Relaxed structures: Li3Fe3NbO8

In Li3Fe3NbO8, every Fe atom was replaced by V or Ga. Each began in the structure of Li3Fe3NbO8, and the atoms and the lattice relaxed within its symmetry.

Li3V3NbO8 (R-3m), spin-polarized, not the ground state, unstable to distortion according to a learned potential, relaxed in PBE (VASP):
{"group": "R-3m", "cell": {"a": 5.911, "c": 15.03}, "sites": [["Li", "9d", 0, 0.5, 0.5], ["Nb", "3a", 0, 0, 0], ["O", "6c", 0, 0, 0.2578], ["O", "18h", 0.0075, 0.5037, 0.7424], ["V", "9e", 0, 0.5, 0]]}
